Computed properties of Ag2Bi2TeSCl4 (Amm2)

Ag2Bi2TeSCl4 was built from AgBiSCl2 (Cmcm) by replacing 50% of the S by Te in an ordered pattern.

Method
We optimised the atoms and lattice with plane-wave PBEsol in Quantum ESPRESSO, keeping the symmetry. We then ran the hybrid PBEsol0 (VASP) on the result. For comparison we relaxed it with the machine-learned potential SevenNet-l3i5+D3(BJ).

Computing times, on virtual CPUs of a shared server
Method | k-points | One run
PBEsol (Quantum ESPRESSO) | 7×7×3 | 6.6 min on 8 CPUs
PBEsol0 (VASP) | 4×4×2 | not given
SevenNet-l3i5+D3(BJ) | n/a | under 1 s on 1 CPU
One run is the wall time to compute the 10-atom cell from scratch, at fixed geometry with those k-points, plus any analysis of its bands, orbitals and charges, which differs between methods.

Spin-orbit coupling is left out of the properties listed below, though the crystal holds Bi and Te. The formation energy's elemental references include the S8 molecule.

Structure
The crystal is orthorhombic (Amm2). Its primitive cell in extended XYZ format, in Å:
10
Lattice="2.0498 -7.1368 0 2.0498 7.1368 0 0 0 8.7143" pbc="T T T"
Te 2.05 6.031 2.179
S 2.05 -5.821 6.536
Cl 2.05 2.236 0.536
Cl 2.05 -2.442 8.15
Cl 2.05 -2.442 4.921
Cl 2.05 2.236 3.821
Ag 2.05 -6.969 8.613
Ag 2.05 -6.969 4.459
Bi 2.05 -3.232 2.179
Bi 2.05 3.098 6.536

Properties
Property | Method and value
Band gap (eV) | PBEsol gives 1.35, PBEsol0 gives 2.89
Formation energy (eV/atom) | PBEsol gives −0.594, SevenNet-l3i5+D3(BJ) gives −0.655
Volume per atom (Å³) | PBEsol gives 25.50, SevenNet-l3i5+D3(BJ) gives 24.96
Harmonic-mean electron mass (m_e) | PBEsol gives 0.321
Harmonic-mean hole mass (m_e) | PBEsol gives 0.97

In PBEsol the gap is direct; the valence edge is mainly Cl p and Ag d; the conduction edge is mainly Bi p. mBJ in the program VASP has no result, as it failed a test of convergence.

Stability
At 0 K, SevenNet-l3i5+D3(BJ) finds a vibration that is very soft or unstable.